Relaxed structures: KGaSb4

One point defect at a time was put into KGaSb4: K vacancy; Sb vacancy (site 3 of 4). The perfect cell has 48 atoms. Its lattice was held, and the atoms relaxed.

KGaSb4 (Pnma), relaxed in r2SCAN+D3(BJ)-ATM:
{"group": "Pnma", "cell": {"a": 10.389, "b": 4.235, "c": 17.751}, "sites": [["Ga", "4c", 0.1873, 0.75, 0.3698], ["K", "4c", 0.1835, 0.25, 0.0664], ["Sb", "4c", 0.0316, 0.25, 0.5512], ["Sb", "4c", 0.065, 0.75, 0.7514], ["Sb", "4c", 0.1172, 0.75, 0.2257], ["Sb", "4c", 0.1658, 0.75, 0.8999]]}

A neutral K vacancy in KGaSb4 (Pnma), 48-atom cell, relaxed in r2SCAN:
47
Lattice="0 -8.5032 0 10.5225 0 0 0 4.2516 17.9576" pbc="T T T"
Sb 5.579 -7.44 0.893
Sb 5.576 -3.189 0.9
K 8.591 -5.318 1.202
K 8.591 -1.06 1.202
Sb 1.776 -5.318 1.802
Sb 1.776 -1.06 1.802
Ga 3.315 -7.44 2.325
Ga 3.307 -3.189 2.326
Sb 9.307 -7.44 4.1
Sb 9.323 -3.189 4.084
Sb 0.693 -5.319 4.428
Sb 0.693 -1.058 4.428
Sb 5.973 -5.306 4.534
Sb 5.973 -1.071 4.534
Sb 4.064 -3.189 4.889
Sb 4.078 1.063 4.885
Ga 8.56 -3.189 6.647
Ga 8.547 1.063 6.676
Sb 7.026 -5.318 7.172
Sb 7.026 -1.059 7.172
K 3.359 -5.326 7.815
K 3.359 -1.052 7.815
Sb 0.317 -3.189 8.079
Sb 0.295 1.063 8.09
Sb 10.188 -5.315 9.897
Sb 10.188 -1.062 9.897
K 7.162 -3.189 10.162
Sb 3.466 -3.189 10.827
Sb 3.48 1.063 10.781
Ga 1.944 -5.329 11.321
Ga 1.944 -1.048 11.321
Sb 6.504 -5.327 13.018
Sb 6.504 -1.05 13.018
Sb 4.617 -3.189 13.429
Sb 4.604 1.063 13.378
Sb 9.836 -3.189 13.544
Sb 9.83 1.063 13.551
Sb 1.213 -1.062 13.889
Sb 1.213 3.188 13.889
Ga 7.205 -1.058 15.599
Ga 7.205 3.184 15.599
Sb 8.727 -3.189 16.158
Sb 8.735 1.063 16.173
K 1.922 -3.189 16.75
K 1.919 1.063 16.753
Sb 4.935 -1.06 17.034
Sb 4.935 3.186 17.034

A neutral K vacancy in KGaSb4 (Pnma), 48-atom cell, relaxed in PBEsol:
47
Lattice="0 -8.4479 0 10.2548 0 0 0 4.224 17.702" pbc="T T T"
Sb 5.475 -7.392 0.868
Sb 5.474 -3.168 0.874
K 8.387 -5.284 1.176
K 8.387 -1.052 1.176
Sb 1.69 -5.283 1.741
Sb 1.69 -1.053 1.741
Ga 3.215 -7.392 2.277
Ga 3.208 -3.168 2.276
Sb 9.01 -7.392 4.028
Sb 9.024 -3.168 4.018
Sb 0.674 -5.284 4.388
Sb 0.674 -1.052 4.388
Sb 5.834 -5.271 4.458
Sb 5.834 -1.064 4.458
Sb 3.913 -3.168 4.833
Sb 3.927 1.056 4.831
Ga 8.322 -3.168 6.58
Ga 8.315 1.056 6.6
Sb 6.805 -5.289 7.121
Sb 6.805 -1.046 7.121
K 3.271 -5.285 7.708
K 3.271 -1.051 7.708
Sb 0.343 -3.168 7.982
Sb 0.33 1.056 7.978
Sb 9.871 -5.29 9.77
Sb 9.871 -1.046 9.77
K 6.955 -3.168 9.999
Sb 3.408 -3.168 10.646
Sb 3.454 1.056 10.583
Ga 1.908 -5.307 11.145
Ga 1.908 -1.029 11.145
Sb 6.409 -5.299 12.797
Sb 6.409 -1.036 12.797
Sb 4.497 1.056 13.206
Sb 4.522 -3.168 13.26
Sb 9.59 -3.168 13.322
Sb 9.573 1.056 13.343
Sb 1.239 -1.052 13.709
Sb 1.239 3.164 13.709
Ga 7.042 -1.051 15.379
Ga 7.042 3.163 15.379
Sb 8.546 -3.168 15.959
Sb 8.55 1.056 15.987
K 1.851 -3.168 16.524
K 1.847 1.056 16.531
Sb 4.763 -1.055 16.773
Sb 4.763 3.167 16.773

A neutral K vacancy in KGaSb4 (Pnma), 48-atom cell, relaxed in r2SCAN+D3(BJ)-ATM:
47
Lattice="0 -8.471 0 10.3887 0 0 0 4.2355 17.7506" pbc="T T T"
Sb 5.51 -7.412 0.887
Sb 5.51 -3.177 0.892
K 8.467 -5.298 1.186
K 8.467 -1.055 1.186
Sb 1.708 -5.296 1.755
Sb 1.708 -1.058 1.755
Ga 3.238 -7.412 2.284
Ga 3.235 -3.177 2.284
Sb 9.133 -7.412 4.047
Sb 9.141 -3.177 4.034
Sb 0.648 -5.296 4.384
Sb 0.648 -1.057 4.384
Sb 5.864 -5.288 4.489
Sb 5.864 -1.065 4.489
Sb 3.958 -3.177 4.843
Sb 3.965 1.059 4.84
Ga 8.409 -3.177 6.596
Ga 8.404 1.059 6.621
Sb 6.888 -5.304 7.132
Sb 6.888 -1.049 7.132
K 3.284 -5.301 7.719
K 3.284 -1.053 7.719
Sb 0.305 -3.177 7.992
Sb 0.293 1.059 7.993
Sb 10.045 -5.303 9.804
Sb 10.045 -1.05 9.804
K 7.084 -3.177 10.039
Sb 3.496 1.059 10.619
Sb 3.463 -3.177 10.669
Ga 1.956 -5.315 11.174
Ga 1.956 -1.039 11.174
Sb 6.487 -5.313 12.842
Sb 6.487 -1.04 12.842
Sb 4.586 1.059 13.221
Sb 4.605 -3.177 13.268
Sb 9.756 -3.177 13.379
Sb 9.746 1.059 13.391
Sb 1.263 -1.056 13.741
Sb 1.263 3.174 13.741
Ga 7.152 -1.054 15.423
Ga 7.152 3.172 15.423
Sb 8.665 -3.177 15.994
Sb 8.671 1.059 16.014
K 1.913 -3.177 16.562
K 1.91 1.059 16.566
Sb 4.87 -1.057 16.82
Sb 4.87 3.175 16.82

A neutral Sb vacancy (site 3 of 4) in KGaSb4 (Pnma), 48-atom cell, relaxed in r2SCAN:
47
Lattice="0 -8.5032 0 10.5225 0 0 0 4.2516 17.9576" pbc="T T T"
Sb 5.48 -7.44 0.906
Sb 5.414 -3.189 0.931
K 8.479 -5.312 1.301
K 8.479 -1.066 1.301
Sb 1.617 -5.367 2.005
Sb 1.617 -1.01 2.005
Ga 3.252 -7.44 2.408
Ga 3.16 -3.189 2.471
Sb 9.36 -3.189 4.04
Sb 6.026 -5.336 4.414
Sb 6.026 -1.041 4.414
Sb 0.497 -5.429 4.62
Sb 0.497 -0.948 4.62
Sb 4.127 1.063 4.916
Sb 4.18 -3.189 4.951
Ga 9.092 1.063 6.214
Ga 8.616 -3.189 6.57
Sb 7.298 -5.467 6.951
Sb 7.298 -0.91 6.951
K 3.465 -5.312 7.776
K 3.465 -1.066 7.776
Sb 0.39 -3.189 7.98
Sb 0.555 1.063 8.047
Sb 10.245 -5.323 9.8
Sb 10.245 -1.055 9.8
K 7.255 -3.189 10.111
K 7.234 1.063 10.151
Sb 3.484 -3.189 10.805
Sb 3.485 1.063 10.813
Ga 1.937 -5.314 11.321
Ga 1.937 -1.063 11.321
Sb 6.459 -5.313 13.051
Sb 6.459 -1.065 13.051
Sb 4.56 -3.189 13.433
Sb 4.564 1.063 13.442
Sb 9.779 -3.189 13.547
Sb 9.779 1.063 13.541
Sb 1.165 -1.062 13.894
Sb 1.165 3.188 13.894
Ga 7.161 -1.059 15.637
Ga 7.161 3.185 15.637
Sb 8.691 -3.189 16.184
Sb 8.698 1.063 16.18
K 1.853 -3.189 16.823
K 1.833 1.063 16.865
Sb 4.856 -1.063 17.032
Sb 4.856 3.189 17.032

A neutral Sb vacancy (site 3 of 4) in KGaSb4 (Pnma), 48-atom cell, relaxed in PBEsol:
47
Lattice="0 -8.4479 0 10.2548 0 0 0 4.224 17.702" pbc="T T T"
Sb 5.372 -7.392 0.911
Sb 5.305 -3.168 0.956
K 8.258 -5.283 1.298
K 8.258 -1.053 1.298
Sb 1.507 -5.333 1.963
Sb 1.507 -1.003 1.963
Ga 3.134 -7.392 2.361
Ga 3.032 -3.168 2.435
Sb 9.113 -3.168 3.968
Sb 5.831 -5.293 4.305
Sb 5.831 -1.043 4.305
Sb 0.522 -5.387 4.632
Sb 0.522 -0.949 4.632
Sb 3.988 -3.168 4.917
Sb 3.942 1.056 4.867
Ga 8.963 1.056 5.959
Ga 8.351 -3.168 6.48
Sb 7.114 -5.491 6.833
Sb 7.114 -0.845 6.833
K 3.439 -5.282 7.678
K 3.439 -1.054 7.678
Sb 0.424 -3.168 7.815
Sb 0.588 1.056 7.917
Sb 9.939 -5.281 9.624
Sb 9.939 -1.055 9.624
K 7.032 -3.168 9.903
K 7.028 1.056 9.972
Sb 3.43 -3.168 10.612
Sb 3.426 1.056 10.615
Ga 1.886 -5.279 11.128
Ga 1.886 -1.057 11.128
Sb 6.368 -5.278 12.864
Sb 6.368 -1.058 12.864
Sb 4.457 -3.168 13.253
Sb 4.458 1.056 13.261
Sb 9.519 -3.168 13.376
Sb 9.52 1.056 13.365
Sb 1.191 -1.055 13.703
Sb 1.191 3.167 13.703
Ga 6.985 -1.05 15.455
Ga 6.985 3.162 15.455
Sb 8.495 -3.168 16.028
Sb 8.507 1.056 16.021
K 1.777 -3.168 16.624
K 1.76 1.056 16.665
Sb 4.682 -1.051 16.806
Sb 4.682 3.163 16.806

A neutral Sb vacancy (site 3 of 4) in KGaSb4 (Pnma), 48-atom cell, relaxed in r2SCAN+D3(BJ)-ATM:
47
Lattice="0 -8.471 0 10.3887 0 0 0 4.2355 17.7506" pbc="T T T"
Sb 5.409 -7.412 0.9
Sb 5.345 -3.177 0.93
K 8.352 -5.306 1.297
K 8.352 -1.048 1.297
Sb 1.546 -5.348 1.953
Sb 1.546 -1.005 1.953
Ga 3.173 -7.412 2.366
Ga 3.079 -3.177 2.43
Sb 9.192 -3.177 3.984
Sb 5.911 -5.317 4.353
Sb 5.911 -1.037 4.353
Sb 0.464 -5.407 4.579
Sb 0.464 -0.946 4.579
Sb 4.069 -3.177 4.906
Sb 4.015 1.059 4.871
Ga 8.987 1.059 6.09
Ga 8.47 -3.177 6.51
Sb 7.178 -5.463 6.885
Sb 7.178 -0.89 6.885
K 3.432 -5.292 7.693
K 3.432 -1.062 7.693
Sb 0.389 -3.177 7.882
Sb 0.554 1.059 7.951
Sb 10.102 -5.302 9.697
Sb 10.102 -1.051 9.697
K 7.153 -3.177 9.965
K 7.144 1.059 10.02
Sb 3.477 -3.177 10.653
Sb 3.479 1.059 10.66
Ga 1.938 -5.295 11.178
Ga 1.938 -1.059 11.178
Sb 6.435 -5.292 12.89
Sb 6.435 -1.062 12.89
Sb 4.537 -3.177 13.28
Sb 4.542 1.059 13.288
Sb 9.687 -3.177 13.397
Sb 9.685 1.059 13.393
Sb 1.205 -1.058 13.749
Sb 1.205 3.175 13.749
Ga 7.098 -1.055 15.474
Ga 7.098 3.172 15.474
Sb 8.617 -3.177 16.033
Sb 8.624 1.059 16.032
K 1.833 -3.177 16.642
K 1.814 1.059 16.685
Sb 4.784 -1.057 16.824
Sb 4.784 3.175 16.824
